Relaxed structures: Ag2CdSnSe4

In Ag2CdSnSe4, one Se atom in 20 was replaced by Cl or Bi. All runs used one cell of 40 atoms, in which the atoms and the lattice relaxed.

Ag2CdSnSe4 (I-42m), relaxed in r2SCAN (our DFT code):
{"group": "I-42m", "cell": {"a": 6.007, "c": 12.432}, "sites": [["Ag", "4d", 0, 0.5, 0.25], ["Cd", "2a", 0, 0, 0], ["Se", "8i", 0.2416, 0.2416, 0.6235], ["Sn", "2b", 0, 0, 0.5]]}

Ag2CdSnSe4 (I-42m), relaxed in HISS (our DFT code):
{"group": "I-42m", "cell": {"a": 5.979, "c": 12.479}, "sites": [["Ag", "4d", 0, 0.5, 0.25], ["Cd", "2a", 0, 0, 0], ["Se", "8i", 0.2403, 0.2403, 0.6211], ["Sn", "2b", 0, 0, 0.5]]}

Cl substituting for Se in Ag2CdSnSe4 (I-42m), 1 in 20, relaxed in r2SCAN (our DFT code):
40
Lattice="-2.9418 -9.0518 -6.2209 2.9569 9.025 -6.1887 9.058 -3.0937 -6.2226" pbc="T T T"
Ag 6.006 -3.036 -15.513
Ag 9.03 -0.004 -15.464
Se 4.461 -4.549 -13.992
Se 7.535 -1.563 -13.981
Se 10.562 1.479 -13.914
Sn 9.065 -3.063 -12.462
Cd 6.029 -6.045 -12.418
Sn 3.046 -3.069 -12.447
Cd 0.021 -0.017 -12.4
Cd 6.023 -0.023 -12.43
Sn 9.089 2.899 -12.371
Se 4.51 -7.654 -10.914
Se 1.686 -4.58 -10.883
Se 7.572 -4.524 -10.884
Se 4.545 -1.662 -10.909
Se 7.561 1.504 -10.854
Se 1.495 1.584 -10.834
Se 10.458 4.438 -10.823
Ag -0.007 -3.175 -9.511
Ag 3.106 0.002 -9.532
Ag 3.074 -6.176 -9.265
Ag 6.085 -3.065 -9.281
Ag 5.926 2.89 -9.28
Ag 9.063 0.039 -9.25
Se 4.689 -4.713 -7.767
Cl 1.735 -1.76 -7.823
Se 1.439 -7.532 -7.729
Se -1.384 -4.476 -7.692
Se 7.51 -1.495 -7.734
Se 4.47 1.341 -7.724
Se 4.503 7.465 -7.707
Sn 0.027 -6.026 -6.202
Cd 3.176 -3.225 -6.201
Sn 6.004 -0.07 -6.217
Cd 3.006 2.968 -6.156
Se 1.493 -4.586 -4.661
Se 4.512 -1.5 -4.689
Se 1.401 1.532 -4.604
Ag 0.01 -2.969 -3.173
Ag 2.94 -0.006 -3.16

Cl substituting for Se in Ag2CdSnSe4 (I-42m), 1 in 20, relaxed in PBEsol (our DFT code):
40
Lattice="-2.9503 -9.0077 -6.0799 2.9592 8.9935 -6.0636 9.0131 -3.0554 -6.0817" pbc="T T T"
Ag 5.95 -3.016 -15.173
Ag 8.98 0.005 -15.132
Se 4.441 -4.534 -13.719
Se 7.486 -1.542 -13.718
Se 10.504 1.482 -13.656
Cd 5.992 -6.021 -12.161
Sn 3.023 -3.036 -12.171
Sn 8.984 -3.009 -12.148
Cd 5.999 -0.019 -12.142
Sn 9.034 2.929 -12.109
Se 4.494 -7.585 -10.632
Se 1.64 -4.54 -10.598
Se 7.535 -4.54 -10.609
Se 4.54 -1.639 -10.619
Se 7.517 1.506 -10.586
Se 1.475 1.573 -10.578
Se 10.427 4.475 -10.569
Ag 3.112 0.042 -9.353
Ag -0.025 -3.112 -9.302
Ag 3.049 -6.109 -9.066
Ag 6.083 -3.054 -9.074
Ag 9.032 0.042 -9.08
Ag 5.904 2.903 -9.091
Se 1.466 -7.514 -7.597
Se 4.623 -4.631 -7.633
Se -1.401 -4.456 -7.584
Cl 1.609 -1.613 -7.584
Se 7.502 -1.475 -7.617
Se 4.444 1.379 -7.595
Se 4.485 7.456 -7.587
Cd -2.946 -8.995 -6.08
Sn 0.021 -6.004 -6.078
Cd 3.132 -3.165 -6.054
Sn 5.987 -0.047 -6.089
Cd 2.999 2.987 -6.033
Se 4.488 -1.486 -4.552
Se 1.488 -4.548 -4.531
Se 1.445 1.514 -4.484
Ag 0.017 -2.989 -3.067
Ag 2.955 -0.008 -3.062

Cl substituting for Se in Ag2CdSnSe4 (I-42m), 1 in 20, relaxed in HSE06 (VASP):
40
Lattice="-2.98 -9.0663 -6.2429 2.9967 9.0614 -6.2432 9.0674 -3.0551 -6.2567" pbc="T T T"
Ag 6.027 -3.042 -15.603
Ag 9.073 0.014 -15.585
Se 4.452 -4.501 -14.051
Se 7.568 -1.542 -14.073
Se 10.534 1.546 -13.997
Cd 6 -6.035 -12.497
Sn 3.04 -3.025 -12.507
Cd 6.042 0.01 -12.515
Sn 9.066 2.985 -12.474
Sn 8.996 -2.978 -12.43
Se 4.498 -7.658 -10.989
Se 1.673 -4.536 -10.958
Se 4.565 -1.645 -10.982
Se 7.604 1.541 -10.952
Se 1.53 1.608 -10.958
Se 10.492 4.486 -10.955
Se 7.599 -4.577 -10.939
Ag -0.086 -3.223 -9.584
Ag 3.237 0.125 -9.646
Ag 9.105 0.006 -9.369
Ag 5.995 2.945 -9.364
Ag 3.086 -6.144 -9.344
Ag 6.123 -3.082 -9.346
Se 1.453 -7.498 -7.761
Se 4.629 -4.637 -7.79
Se 7.505 -1.449 -7.796
Se 4.515 1.417 -7.766
Se 4.554 7.515 -7.753
Se -1.434 -4.509 -7.748
Cl 1.503 -1.512 -7.62
Sn 0.005 -6.017 -6.257
Cd 9.05 -3.029 -6.267
Sn 6.014 -0.033 -6.27
Cd 3.122 -3.161 -6.193
Cd 3.012 3.032 -6.215
Se 1.466 -4.598 -4.702
Se 4.559 -1.482 -4.733
Se 1.5 1.484 -4.66
Ag 0.038 -3.025 -3.105
Ag 3.03 -0.029 -3.12

Bi substituting for Se in Ag2CdSnSe4 (I-42m), 1 in 20, spin-polarized, relaxed in r2SCAN (our DFT code):
40
Lattice="-2.9033 -8.9829 -6.2605 2.9081 8.982 -6.2617 9.0552 -3.1062 -6.2649" pbc="T T T"
Ag 9.009 -0.068 -15.585
Ag 6.12 -3.156 -15.502
Se 4.415 -4.593 -14.105
Se 7.553 -1.572 -13.993
Se 10.506 1.47 -14.042
Sn 3.027 -3.054 -12.58
Cd 6.035 -5.963 -12.476
Cd 5.992 0.004 -12.538
Sn 8.981 2.887 -12.527
Se 4.573 -7.609 -10.964
Se 1.721 -4.623 -11.007
Se 4.576 -1.712 -11.018
Se 1.484 1.645 -11.009
Se 10.404 4.393 -11.003
Se 7.577 -4.468 -10.925
Se 7.53 1.487 -10.932
Ag -0.078 -3.245 -9.78
Ag 3.239 0.149 -9.814
Ag 3.128 -6.167 -9.297
Ag 6.085 -3.071 -9.25
Ag 9.104 0.117 -9.297
Ag 5.794 2.719 -9.296
Bi 1.579 -1.526 -8.151
Se 1.436 -7.499 -7.793
Se 4.61 -4.639 -7.753
Se 7.533 -1.439 -7.793
Se 4.47 7.415 -7.813
Se -1.298 -4.319 -7.731
Se 4.364 1.224 -7.688
Sn 0.1 -5.929 -6.265
Sn 0.018 0.019 -6.265
Cd 3.064 -3.019 -6.216
Sn 6.017 -0.119 -6.192
Cd 2.878 2.954 -6.212
Se 1.563 -4.609 -4.635
Se 4.661 -1.588 -4.597
Se 1.352 1.501 -4.605
Ag 2.973 -0.075 -3.278
Ag 0.032 -2.976 -3.244
Cd 0.016 0.018 -0.047

Bi substituting for Se in Ag2CdSnSe4 (I-42m), 1 in 20, spin-polarized, relaxed in PBEsol (our DFT code):
40
Lattice="-2.8757 -8.9081 -6.1486 2.879 8.9106 -6.1539 8.9853 -3.0855 -6.153" pbc="T T T"
Ag 8.952 -0.078 -15.301
Ag 6.055 -3.16 -15.191
Se 4.36 -4.604 -13.899
Se 7.48 -1.554 -13.779
Se 10.435 1.459 -13.832
Sn 2.998 -3.032 -12.37
Cd 5.986 -5.917 -12.261
Cd 5.94 0.013 -12.32
Sn 8.898 2.869 -12.306
Se 1.711 -4.613 -10.782
Se 4.587 -1.724 -10.805
Se 1.469 1.622 -10.783
Se 10.323 4.377 -10.774
Se 4.567 -7.539 -10.721
Se 7.504 -4.439 -10.702
Se 7.442 1.472 -10.697
Ag 3.241 0.13 -9.708
Ag -0.044 -3.187 -9.642
Ag 3.113 -6.118 -9.117
Ag 9.044 0.144 -9.134
Ag 5.685 2.657 -9.119
Ag 6.065 -3.044 -9.047
Bi 1.601 -1.503 -8.049
Se 1.432 -7.461 -7.698
Se 7.507 -1.413 -7.684
Se 4.408 7.37 -7.719
Se 4.55 -4.57 -7.635
Se -1.278 -4.237 -7.633
Se 4.265 1.184 -7.562
Sn 0.1 -5.873 -6.168
Sn 0.025 0.018 -6.163
Cd 3.035 -2.974 -6.085
Sn 5.968 -0.117 -6.068
Cd 2.833 2.941 -6.099
Se 1.566 -4.565 -4.519
Se 4.626 -1.599 -4.46
Se 1.341 1.502 -4.481
Ag 0.035 -2.949 -3.208
Ag 2.944 -0.085 -3.237
Cd 0.015 0.023 -0.047

Bi substituting for Se in Ag2CdSnSe4 (I-42m), 1 in 20, spin-polarized, relaxed in HISS (our DFT code):
40
Lattice="-2.925 -8.9702 -6.2836 2.9305 8.9632 -6.2763 9.018 -3.0695 -6.2858" pbc="T T T"
Ag 8.971 -0.061 -15.66
Ag 6.106 -3.063 -15.626
Se 4.46 -4.496 -14.091
Se 10.458 1.466 -14.058
Se 7.55 -1.564 -14.011
Sn 3.022 -3.036 -12.603
Cd 5.986 -0.004 -12.577
Sn 8.974 2.885 -12.57
Cd 6.035 -5.966 -12.511
Se 1.669 -4.558 -11.091
Se 4.499 -1.652 -11.081
Se 1.496 1.622 -11.078
Se 10.377 4.371 -11.069
Se 4.512 -7.586 -11.04
Se 7.538 -4.428 -10.977
Se 7.533 1.499 -11.012
Ag -0.109 -3.23 -9.729
Ag 3.193 0.17 -9.733
Ag 3.076 -6.081 -9.382
Ag 9.006 0.022 -9.354
Ag 5.931 2.87 -9.363
Ag 5.979 -3.04 -9.329
Bi 1.557 -1.538 -8.078
Se 1.439 -7.436 -7.784
Se 4.587 -4.641 -7.751
Se -1.366 -4.424 -7.751
Se 7.456 -1.476 -7.776
Se 4.5 7.386 -7.801
Se 4.498 1.312 -7.739
Sn 0.059 -5.934 -6.287
Sn 0.011 0.003 -6.266
Cd 2.927 2.917 -6.263
Cd 3.059 -3.05 -6.207
Sn 6.003 -0.089 -6.234
Se 1.485 -4.601 -4.682
Se 4.622 -1.509 -4.666
Se 1.375 1.48 -4.679
Ag -0.011 -2.968 -3.204
Ag 2.973 -0.021 -3.21
Cd 0.016 -0.009 -0.026
